Relaxed structures: In5AlP6

In In5AlP6, every P atom was replaced by N, As or Sb. Each began in the structure of In5AlP6, and the atoms and the lattice relaxed within its symmetry.

In5AlN6 (P3m1), relaxed in PBE (VASP):
{"group": "P3m1", "cell": {"a": 3.493, "c": 17.224}, "sites": [["Al", "1a", 0, 0, 0.5026], ["In", "1a", 0, 0, 0.0001], ["In", "1b", "1/3", "2/3", 0.344], ["In", "1b", "1/3", "2/3", 0.8283], ["In", "1c", "2/3", "1/3", 0.1719], ["In", "1c", "2/3", "1/3", 0.6568], ["N", "1a", 0, 0, 0.1264], ["N", "1a", 0, 0, 0.6116], ["N", "1b", "1/3", "2/3", 0.4725], ["N", "1b", "1/3", "2/3", 0.9547], ["N", "1c", "2/3", "1/3", 0.2981], ["N", "1c", "2/3", "1/3", 0.783]]}

In5AlAs6 (P3m1), relaxed in PBE (VASP):
{"group": "P3m1", "cell": {"a": 4.322, "c": 21.195}, "sites": [["Al", "1a", 0, 0, 0.5002], ["As", "1a", 0, 0, 0.1262], ["As", "1a", 0, 0, 0.6171], ["As", "1b", "1/3", "2/3", 0.4668], ["As", "1b", "1/3", "2/3", 0.9563], ["As", "1c", "2/3", "1/3", 0.296], ["As", "1c", "2/3", "1/3", 0.7866], ["In", "1a", 0, 0, 0.0001], ["In", "1b", "1/3", "2/3", 0.34], ["In", "1b", "1/3", "2/3", 0.8301], ["In", "1c", "2/3", "1/3", 0.17], ["In", "1c", "2/3", "1/3", 0.6606]]}

In5AlSb6 (P3m1), relaxed in PBE (VASP):
{"group": "P3m1", "cell": {"a": 4.646, "c": 22.747}, "sites": [["Al", "1a", 0, 0, 0.4999], ["In", "1a", 0, 0, 0.0001], ["In", "1b", "1/3", "2/3", 0.3388], ["In", "1b", "1/3", "2/3", 0.8307], ["In", "1c", "2/3", "1/3", 0.1694], ["In", "1c", "2/3", "1/3", 0.6616], ["Sb", "1a", 0, 0, 0.1261], ["Sb", "1a", 0, 0, 0.6184], ["Sb", "1b", "1/3", "2/3", 0.4654], ["Sb", "1b", "1/3", "2/3", 0.9567], ["Sb", "1c", "2/3", "1/3", 0.2954], ["Sb", "1c", "2/3", "1/3", 0.7875]]}

In5AlAs6 (P3m1), held on the lattice of In5AlP6, relaxed in PBE (VASP):
{"group": "P3m1", "cell": {"a": 4.158, "c": 20.382}, "sites": [["Al", "1a", 0, 0, 0.4988], ["As", "1a", 0, 0, 0.1264], ["As", "1a", 0, 0, 0.6163], ["As", "1b", "1/3", "2/3", 0.4678], ["As", "1b", "1/3", "2/3", 0.9563], ["As", "1c", "2/3", "1/3", 0.2964], ["As", "1c", "2/3", "1/3", 0.7863], ["In", "1a", 0, 0, 0.0003], ["In", "1b", "1/3", "2/3", 0.3407], ["In", "1b", "1/3", "2/3", 0.8302], ["In", "1c", "2/3", "1/3", 0.1703], ["In", "1c", "2/3", "1/3", 0.6603]]}
